Relaxed structures: AgAlO2

Biaxial strain was applied to AgAlO2 in the (001) plane. Positive strain is tensile. The atoms and the rest of the lattice relaxed, so that the only stress is the imposed one.

AgAlO2 (Pna21), -1.2% biaxial strain in the (001) plane, relaxed in r2SCAN:
{"group": "Pna2_1", "cell": {"a": 5.329, "b": 6.886, "c": 5.483}, "sites": [["Ag", "4a", 0.0583, 0.142, 0.0092], ["Al", "4a", 0.0683, 0.6239, 0.0026], ["O", "4a", 0.0312, 0.5657, 0.3125], ["O", "4a", 0.1134, 0.1688, 0.4405]]}

AgAlO2 (Pna21), -1.2% biaxial strain in the (001) plane, relaxed in PBEsol:
{"group": "Pna2_1", "cell": {"a": 5.286, "b": 6.813, "c": 5.509}, "sites": [["Ag", "4a", 0.0623, 0.1491, 0.0153], ["Al", "4a", 0.0739, 0.6232, 0.0007], ["O", "4a", 0.0339, 0.5672, 0.3109], ["O", "4a", 0.1027, 0.1626, 0.4378]]}

AgAlO2 (Pna21), -2.4% biaxial strain in the (001) plane, relaxed in r2SCAN:
{"group": "Pna2_1", "cell": {"a": 5.264, "b": 6.803, "c": 5.544}, "sites": [["Ag", "4a", 0.0636, 0.147, 0.0145], ["Al", "4a", 0.0715, 0.6232, 0.0019], ["O", "4a", 0.0307, 0.564, 0.3076], ["O", "4a", 0.1062, 0.1647, 0.4408]]}

AgAlO2 (Pna21), -2.4% biaxial strain in the (001) plane, relaxed in PBEsol:
{"group": "Pna2_1", "cell": {"a": 5.221, "b": 6.731, "c": 5.57}, "sites": [["Ag", "4a", 0.067, 0.1524, 0.0206], ["Al", "4a", 0.0758, 0.6218, 0.0001], ["O", "4a", 0.0335, 0.5669, 0.3069], ["O", "4a", 0.0975, 0.1596, 0.4372]]}

AgAlO2 (Pna21), -3.6% biaxial strain in the (001) plane, relaxed in r2SCAN:
{"group": "Pna2_1", "cell": {"a": 5.199, "b": 6.719, "c": 5.602}, "sites": [["Ag", "4a", 0.0683, 0.1507, 0.0193], ["Al", "4a", 0.074, 0.6221, 0.0013], ["O", "4a", 0.0303, 0.5631, 0.3036], ["O", "4a", 0.1003, 0.1614, 0.4405]]}

AgAlO2 (Pna21), -3.6% biaxial strain in the (001) plane, relaxed in PBEsol:
{"group": "Pna2_1", "cell": {"a": 5.157, "b": 6.648, "c": 5.63}, "sites": [["Ag", "4a", 0.0714, 0.1547, 0.0259], ["Al", "4a", 0.0771, 0.6202, 0.9995], ["O", "4a", 0.0332, 0.5672, 0.3034], ["O", "4a", 0.0931, 0.1572, 0.436]]}

AgAlO2 (Pna21), -3.6% biaxial strain in the (001) plane, other dimensions held, relaxed in r2SCAN:
{"group": "Pna2_1", "cell": {"a": 5.199, "b": 6.719, "c": 5.418}, "sites": [["Ag", "4a", 0.0646, 0.15, 0.0135], ["Al", "4a", 0.0772, 0.6241, 0.0011], ["O", "4a", 0.0325, 0.5635, 0.3089], ["O", "4a", 0.098, 0.1611, 0.4412]]}

AgAlO2 (Pna21), -3.6% biaxial strain in the (001) plane, other dimensions held, relaxed in PBEsol:
{"group": "Pna2_1", "cell": {"a": 5.157, "b": 6.648, "c": 5.447}, "sites": [["Ag", "4a", 0.0695, 0.1557, 0.0195], ["Al", "4a", 0.0827, 0.6228, 0.9992], ["O", "4a", 0.0348, 0.5656, 0.3076], ["O", "4a", 0.0878, 0.1556, 0.4386]]}
